Relaxed structures: SrCaMn2Bi4

A uniaxial stress strained SrCaMn2Bi4 along [100]. Positive strain is tensile. The atoms and the rest of the lattice relaxed, so that the only stress is the imposed one.

SrCaMn2Bi4 (P4mm), -2.4% uniaxial strain along [100], spin-polarized, not the ground state, relaxed in PBE (VASP):
{"group": "Pmm2", "cell": {"a": 4.482, "b": 4.632, "c": 11.062}, "sites": [["Bi", "1a", 0, 0, 0.1448], ["Bi", "1b", 0, 0.5, 0.5153], ["Bi", "1c", 0.5, 0, 0.5083], ["Bi", "1d", 0.5, 0.5, 0.8391], ["Ca", "1a", 0, 0, 0.7462], ["Mn", "1b", 0, 0.5, 0.995], ["Mn", "1c", 0.5, 0, 0.9893], ["Sr", "1d", 0.5, 0.5, 0.2622]]}

SrCaMn2Bi4 (P4mm), -1.2% uniaxial strain along [100], spin-polarized, not the ground state, relaxed in PBE (VASP):
{"group": "Pmm2", "cell": {"a": 4.538, "b": 4.611, "c": 11.013}, "sites": [["Bi", "1a", 0, 0, 0.1446], ["Bi", "1b", 0, 0.5, 0.5133], ["Bi", "1c", 0.5, 0, 0.5103], ["Bi", "1d", 0.5, 0.5, 0.8392], ["Ca", "1a", 0, 0, 0.747], ["Mn", "1b", 0, 0.5, 0.9935], ["Mn", "1c", 0.5, 0, 0.9907], ["Sr", "1d", 0.5, 0.5, 0.2614]]}

SrCaMn2Bi4 (P4mm), +1.2% uniaxial strain along [100], spin-polarized, not the ground state, relaxed in PBE (VASP):
{"group": "Pmm2", "cell": {"a": 4.576, "b": 4.648, "c": 10.912}, "sites": [["Bi", "1a", 0, 0, 0.8557], ["Bi", "1b", 0, 0.5, 0.4868], ["Bi", "1c", 0.5, 0, 0.4898], ["Bi", "1d", 0.5, 0.5, 0.16], ["Ca", "1a", 0, 0, 0.2519], ["Mn", "1b", 0, 0.5, 0.0065], ["Mn", "1c", 0.5, 0, 0.0092], ["Sr", "1d", 0.5, 0.5, 0.7401]]}

SrCaMn2Bi4 (P4mm), +2.4% uniaxial strain along [100], spin-polarized, not the ground state, relaxed in PBE (VASP):
{"group": "Pmm2", "cell": {"a": 4.561, "b": 4.703, "c": 10.851}, "sites": [["Bi", "1a", 0, 0, 0.8559], ["Bi", "1b", 0, 0.5, 0.4853], ["Bi", "1c", 0.5, 0, 0.4915], ["Bi", "1d", 0.5, 0.5, 0.1595], ["Ca", "1a", 0, 0, 0.2515], ["Mn", "1b", 0, 0.5, 0.005], ["Mn", "1c", 0.5, 0, 0.0105], ["Sr", "1d", 0.5, 0.5, 0.7408]]}

SrCaMn2Bi4 (P4mm), +2.4% uniaxial strain along [100], other dimensions held, spin-polarized, not the ground state, relaxed in PBE (VASP):
{"group": "Pmm2", "cell": {"a": 4.593, "b": 4.703, "c": 10.964}, "sites": [["Bi", "1a", 0, 0, 0.857], ["Bi", "1b", 0, 0.5, 0.4858], ["Bi", "1c", 0.5, 0, 0.4905], ["Bi", "1d", 0.5, 0.5, 0.1587], ["Ca", "1a", 0, 0, 0.2522], ["Mn", "1b", 0, 0.5, 0.0059], ["Mn", "1c", 0.5, 0, 0.0099], ["Sr", "1d", 0.5, 0.5, 0.7399]]}
